Computed properties of Pt4AgLi (Pmmm)

This crystal was built from Pd4AgZn (Pmmm) by replacing Zn by Li, then replacing Pd by Pt.

Method
Structure relaxed by r2SCAN in our DFT code. Relaxed separately: the hybrid HSE06 (our DFT code), PBEsol (our DFT code) and the machine-learned potential SevenNet-l3i5.

Computing times, on virtual CPUs of a shared AMD EPYC server
Method | k-points | One run
r2SCAN (our DFT code) | 14×10×5 | 77 s on 1 CPU
r2SCAN (GPAW) | 14×10×5 | not given
PBEsol (our DFT code) | 14×10×5 | 54 s on 1 CPU
revTPSS (VASP) | 14×10×5 | not given
HSE06 (our DFT code) | 11×8×4 | 70 s on 4 CPUs
SevenNet-l3i5 | n/a | under 1 s on 1 CPU
One run is the wall time to compute the 6-atom cell from scratch, at fixed geometry with those k-points, plus any analysis of its bands, orbitals and charges, which differs between methods.

HSE06 tends to make a metal's bands too wide and its moments too large, so a GGA is often nearer to measurement. The density of states is a broadened average over interpolated bands, and can be 20% or more from the value at the Fermi level itself.

Structure
Orthorhombic, Pmmm (No. 47), with a = 2.726 Å, b = 4.008 Å, c = 8.305 Å
Li 1h (1/2, 1/2, 1/2)
Pt 2q (0, 0, 0.342), 2t (1/2, 1/2, 0.180)
Ag 1a (0, 0, 0)

Stability
At 0 K, r2SCAN finds no imaginary vibration at the zone centre.

Properties
Property | r2SCAN | HSE06 | PBEsol | SevenNet-l3i5
Formation energy (eV/atom) | −0.148 | −0.140 | −0.110 | −0.167
Volume per atom (Å³) | 15.12 | 15.07 | 14.81 | 15.64
Bulk modulus (GPa) | n/a | n/a | 194 | 158
Density of states at E_F (states/eV per atom) | 1.04 | 0.76 | 1.11 | n/a
Shear modulus (GPa) | n/a | n/a | 61 | 40
Debye temperature from elasticity (K) | n/a | n/a | 261 | 213
Highest phonon at Γ (cm⁻¹) | 405 | 403 | 418 | 442

It has no band gap in r2SCAN, and the states at the Fermi level are mainly Pt d. It has none in HSE06 either.